Relaxed structures: TiNbMoGa

In TiNbMoGa, every Ga atom was replaced by Si, Zn or Ge. Each began in the structure of TiNbMoGa, and the atoms and the lattice relaxed within its symmetry.

TiNbMoGa (P4mm), relaxed in AM05 (Quantum ESPRESSO):
{"group": "P4mm", "cell": {"a": 3.247, "c": 5.965}, "sites": [["Ga", "1b", 0.5, 0.5, 0.7511], ["Mo", "1b", 0.5, 0.5, 0.241], ["Nb", "1a", 0, 0, 0.4881], ["Ti", "1a", 0, 0, 0.9988]]}

TiNbMoGa (P4mm), relaxed in r2SCAN+rVV10 (VASP):
{"group": "P4mm", "cell": {"a": 3.277, "c": 6.005}, "sites": [["Ga", "1b", 0.5, 0.5, 0.7517], ["Mo", "1b", 0.5, 0.5, 0.2406], ["Nb", "1a", 0, 0, 0.4888], ["Ti", "1a", 0, 0, 0.998]]}

TiNbMoGa (P4mm), relaxed in MS0 (VASP):
{"group": "P4mm", "cell": {"a": 3.279, "c": 5.979}, "sites": [["Ga", "1b", 0.5, 0.5, 0.7501], ["Mo", "1b", 0.5, 0.5, 0.2425], ["Nb", "1a", 0, 0, 0.4887], ["Ti", "1a", 0, 0, 0.9977]]}

TiNbMoSi (P4mm), relaxed in PBEsol (our DFT code):
{"group": "P4mm", "cell": {"a": 3.286, "c": 5.675}, "sites": [["Mo", "1b", 0.5, 0.5, 0.2401], ["Nb", "1a", 0, 0, 0.5007], ["Si", "1b", 0.5, 0.5, 0.7495], ["Ti", "1a", 0, 0, 0.9887]]}

TiNbMoSi (P4mm), relaxed in AM05 (Quantum ESPRESSO):
{"group": "P4mm", "cell": {"a": 3.28, "c": 5.678}, "sites": [["Mo", "1b", 0.5, 0.5, 0.2402], ["Nb", "1a", 0, 0, 0.5007], ["Si", "1b", 0.5, 0.5, 0.7494], ["Ti", "1a", 0, 0, 0.9888]]}

TiNbMoSi (P4mm), relaxed in r2SCAN+rVV10 (VASP):
{"group": "P4mm", "cell": {"a": 3.312, "c": 5.716}, "sites": [["Mo", "1b", 0.5, 0.5, 0.2394], ["Nb", "1a", 0, 0, 0.5011], ["Si", "1b", 0.5, 0.5, 0.7499], ["Ti", "1a", 0, 0, 0.9885]]}

TiNbMoSi (P4mm), relaxed in MS0 (VASP):
{"group": "P4mm", "cell": {"a": 3.312, "c": 5.705}, "sites": [["Mo", "1b", 0.5, 0.5, 0.2415], ["Nb", "1a", 0, 0, 0.5002], ["Si", "1b", 0.5, 0.5, 0.7484], ["Ti", "1a", 0, 0, 0.989]]}

TiNbMoSi (P4mm), relaxed in HSE06 (our DFT code):
{"group": "P4mm", "cell": {"a": 3.297, "c": 5.707}, "sites": [["Mo", "1b", 0.5, 0.5, 0.2404], ["Nb", "1a", 0, 0, 0.4999], ["Si", "1b", 0.5, 0.5, 0.7487], ["Ti", "1a", 0, 0, 0.99]]}

TiNbMoZn (P4mm), relaxed in AM05 (Quantum ESPRESSO):
{"group": "P4mm", "cell": {"a": 3.234, "c": 5.953}, "sites": [["Mo", "1b", 0.5, 0.5, 0.2432], ["Nb", "1a", 0, 0, 0.4868], ["Ti", "1a", 0, 0, 0.9975], ["Zn", "1b", 0.5, 0.5, 0.7514]]}

TiNbMoZn (P4mm), relaxed in r2SCAN+rVV10 (VASP):
{"group": "P4mm", "cell": {"a": 3.262, "c": 6.012}, "sites": [["Mo", "1b", 0.5, 0.5, 0.243], ["Nb", "1a", 0, 0, 0.4867], ["Ti", "1a", 0, 0, 0.9971], ["Zn", "1b", 0.5, 0.5, 0.7522]]}

TiNbMoZn (P4mm), relaxed in MS0 (VASP):
{"group": "P4mm", "cell": {"a": 3.26, "c": 5.994}, "sites": [["Mo", "1b", 0.5, 0.5, 0.245], ["Nb", "1a", 0, 0, 0.4866], ["Ti", "1a", 0, 0, 0.9971], ["Zn", "1b", 0.5, 0.5, 0.7503]]}

TiNbMoZn (P4mm), relaxed in HSE06 (our DFT code):
{"group": "P4mm", "cell": {"a": 3.254, "c": 6.052}, "sites": [["Mo", "1b", 0.5, 0.5, 0.2445], ["Nb", "1a", 0, 0, 0.4816], ["Ti", "1a", 0, 0, 0.0015], ["Zn", "1b", 0.5, 0.5, 0.7514]]}

TiNbMoGe (P4mm), relaxed in PBEsol (our DFT code):
{"group": "P4mm", "cell": {"a": 3.316, "c": 5.713}, "sites": [["Ge", "1b", 0.5, 0.5, 0.7503], ["Mo", "1b", 0.5, 0.5, 0.2405], ["Nb", "1a", 0, 0, 0.4954], ["Ti", "1a", 0, 0, 0.9928]]}

TiNbMoGe (P4mm), relaxed in AM05 (Quantum ESPRESSO):
{"group": "P4mm", "cell": {"a": 3.31, "c": 5.714}, "sites": [["Ge", "1b", 0.5, 0.5, 0.7503], ["Mo", "1b", 0.5, 0.5, 0.2406], ["Nb", "1a", 0, 0, 0.4954], ["Ti", "1a", 0, 0, 0.9927]]}

TiNbMoGe (P4mm), relaxed in r2SCAN+rVV10 (VASP):
{"group": "P4mm", "cell": {"a": 3.345, "c": 5.758}, "sites": [["Ge", "1b", 0.5, 0.5, 0.7508], ["Mo", "1b", 0.5, 0.5, 0.24], ["Nb", "1a", 0, 0, 0.4955], ["Ti", "1a", 0, 0, 0.9928]]}

TiNbMoGe (P4mm), relaxed in MS0 (VASP):
{"group": "P4mm", "cell": {"a": 3.337, "c": 5.732}, "sites": [["Ge", "1b", 0.5, 0.5, 0.749], ["Mo", "1b", 0.5, 0.5, 0.2417], ["Nb", "1a", 0, 0, 0.4957], ["Ti", "1a", 0, 0, 0.9926]]}

TiNbMoGe (P4mm), relaxed in HSE06 (our DFT code):
{"group": "P4mm", "cell": {"a": 3.332, "c": 5.734}, "sites": [["Ge", "1b", 0.5, 0.5, 0.7493], ["Mo", "1b", 0.5, 0.5, 0.241], ["Nb", "1a", 0, 0, 0.4948], ["Ti", "1a", 0, 0, 0.9939]]}

TiNbMoSi (P4mm), held on the lattice of TiNbMoGa, relaxed in r2SCAN (our DFT code):
{"group": "P4mm", "cell": {"a": 3.276, "c": 6.016}, "sites": [["Mo", "1b", 0.5, 0.5, 0.2402], ["Nb", "1a", 0, 0, 0.4998], ["Si", "1b", 0.5, 0.5, 0.7475], ["Ti", "1a", 0, 0, 0.9915]]}

TiNbMoSi (P4mm), held on the lattice of TiNbMoGa, relaxed in PBEsol (our DFT code):
{"group": "P4mm", "cell": {"a": 3.251, "c": 5.967}, "sites": [["Mo", "1b", 0.5, 0.5, 0.2395], ["Nb", "1a", 0, 0, 0.4992], ["Si", "1b", 0.5, 0.5, 0.7482], ["Ti", "1a", 0, 0, 0.992]]}

TiNbMoSi (P4mm), held on the lattice of TiNbMoGa, relaxed in AM05 (Quantum ESPRESSO):
{"group": "P4mm", "cell": {"a": 3.247, "c": 5.966}, "sites": [["Mo", "1b", 0.5, 0.5, 0.2397], ["Nb", "1a", 0, 0, 0.4992], ["Si", "1b", 0.5, 0.5, 0.7481], ["Ti", "1a", 0, 0, 0.992]]}

TiNbMoSi (P4mm), held on the lattice of TiNbMoGa, relaxed in r2SCAN+rVV10 (VASP):
{"group": "P4mm", "cell": {"a": 3.277, "c": 6.004}, "sites": [["Mo", "1b", 0.5, 0.5, 0.239], ["Nb", "1a", 0, 0, 0.5002], ["Si", "1b", 0.5, 0.5, 0.7487], ["Ti", "1a", 0, 0, 0.9911]]}

TiNbMoSi (P4mm), held on the lattice of TiNbMoGa, relaxed in MS0 (VASP):
{"group": "P4mm", "cell": {"a": 3.279, "c": 5.978}, "sites": [["Mo", "1b", 0.5, 0.5, 0.2412], ["Nb", "1a", 0, 0, 0.4994], ["Si", "1b", 0.5, 0.5, 0.7468], ["Ti", "1a", 0, 0, 0.9916]]}

TiNbMoSi (P4mm), held on the lattice of TiNbMoGa, relaxed in HSE06 (our DFT code):
{"group": "P4mm", "cell": {"a": 3.26, "c": 6.039}, "sites": [["Mo", "1b", 0.5, 0.5, 0.2404], ["Nb", "1a", 0, 0, 0.4985], ["Si", "1b", 0.5, 0.5, 0.7464], ["Ti", "1a", 0, 0, 0.9937]]}
